Relaxed structures: In2Ga2PAs3

Hydrostatic pressure was applied to In2Ga2PAs3. The atoms and the lattice relaxed at each pressure.

In2Ga2PAs3 (R3m), at 1 GPa, relaxed in r2SCAN (our DFT code):
{"group": "R3m", "cell": {"a": 4.102, "c": 40.477}, "sites": [["As", "3a", 0, 0, 0.2523], ["As", "3a", 0, 0, 0.4962], ["As", "3a", 0, 0, 0.9981], ["Ga", "3a", 0, 0, 0.4361], ["Ga", "3a", 0, 0, 0.938], ["In", "3a", 0, 0, 0.1875], ["In", "3a", 0, 0, 0.6894], ["P", "3a", 0, 0, 0.7524]]}

In2Ga2PAs3 (R3m), at 1 GPa, relaxed in PBEsol (our DFT code):
{"group": "R3m", "cell": {"a": 4.089, "c": 40.347}, "sites": [["As", "3a", 0, 0, 0.2523], ["As", "3a", 0, 0, 0.4961], ["As", "3a", 0, 0, 0.9982], ["Ga", "3a", 0, 0, 0.4359], ["Ga", "3a", 0, 0, 0.938], ["In", "3a", 0, 0, 0.1875], ["In", "3a", 0, 0, 0.6896], ["P", "3a", 0, 0, 0.7524]]}

In2Ga2PAs3 (R3m), at 1 GPa, relaxed in LDA (CP2K):
{"group": "R3m", "cell": {"a": 4.064, "c": 40.099}, "sites": [["As", "3a", 0, 0, 0.0018], ["As", "3a", 0, 0, 0.5038], ["As", "3a", 0, 0, 0.7477], ["Ga", "3a", 0, 0, 0.0621], ["Ga", "3a", 0, 0, 0.5641], ["In", "3a", 0, 0, 0.3104], ["In", "3a", 0, 0, 0.8125], ["P", "3a", 0, 0, 0.2476]]}

In2Ga2PAs3 (R3m), at 2 GPa, relaxed in r2SCAN (our DFT code):
{"group": "R3m", "cell": {"a": 4.082, "c": 40.31}, "sites": [["As", "3a", 0, 0, 0.0019], ["As", "3a", 0, 0, 0.5039], ["As", "3a", 0, 0, 0.7476], ["Ga", "3a", 0, 0, 0.062], ["Ga", "3a", 0, 0, 0.564], ["In", "3a", 0, 0, 0.3105], ["In", "3a", 0, 0, 0.8125], ["P", "3a", 0, 0, 0.2476]]}

In2Ga2PAs3 (R3m), at 2 GPa, relaxed in PBEsol (our DFT code):
{"group": "R3m", "cell": {"a": 4.069, "c": 40.172}, "sites": [["As", "3a", 0, 0, 0.2523], ["As", "3a", 0, 0, 0.4961], ["As", "3a", 0, 0, 0.9981], ["Ga", "3a", 0, 0, 0.4358], ["Ga", "3a", 0, 0, 0.9379], ["In", "3a", 0, 0, 0.1876], ["In", "3a", 0, 0, 0.6897], ["P", "3a", 0, 0, 0.7525]]}

In2Ga2PAs3 (R3m), at 2 GPa, relaxed in LDA (CP2K):
{"group": "R3m", "cell": {"a": 4.044, "c": 39.937}, "sites": [["As", "3a", 0, 0, 0.0019], ["As", "3a", 0, 0, 0.5039], ["As", "3a", 0, 0, 0.7476], ["Ga", "3a", 0, 0, 0.0621], ["Ga", "3a", 0, 0, 0.5642], ["In", "3a", 0, 0, 0.3103], ["In", "3a", 0, 0, 0.8124], ["P", "3a", 0, 0, 0.2475]]}

In2Ga2PAs3 (R3m), at 4 GPa, relaxed in r2SCAN (our DFT code):
{"group": "R3m", "cell": {"a": 4.045, "c": 40.007}, "sites": [["As", "3a", 0, 0, 0.2524], ["As", "3a", 0, 0, 0.496], ["As", "3a", 0, 0, 0.998], ["Ga", "3a", 0, 0, 0.4359], ["Ga", "3a", 0, 0, 0.9379], ["In", "3a", 0, 0, 0.1876], ["In", "3a", 0, 0, 0.6896], ["P", "3a", 0, 0, 0.7525]]}

In2Ga2PAs3 (R3m), at 4 GPa, relaxed in PBEsol (our DFT code):
{"group": "R3m", "cell": {"a": 4.031, "c": 39.855}, "sites": [["As", "3a", 0, 0, 0.2524], ["As", "3a", 0, 0, 0.496], ["As", "3a", 0, 0, 0.998], ["Ga", "3a", 0, 0, 0.4357], ["Ga", "3a", 0, 0, 0.9379], ["In", "3a", 0, 0, 0.1877], ["In", "3a", 0, 0, 0.6898], ["P", "3a", 0, 0, 0.7526]]}

In2Ga2PAs3 (R3m), at 4 GPa, relaxed in LDA (CP2K):
{"group": "R3m", "cell": {"a": 4.009, "c": 39.642}, "sites": [["As", "3a", 0, 0, 0.002], ["As", "3a", 0, 0, 0.504], ["As", "3a", 0, 0, 0.7476], ["Ga", "3a", 0, 0, 0.0621], ["Ga", "3a", 0, 0, 0.5643], ["In", "3a", 0, 0, 0.3102], ["In", "3a", 0, 0, 0.8123], ["P", "3a", 0, 0, 0.2474]]}
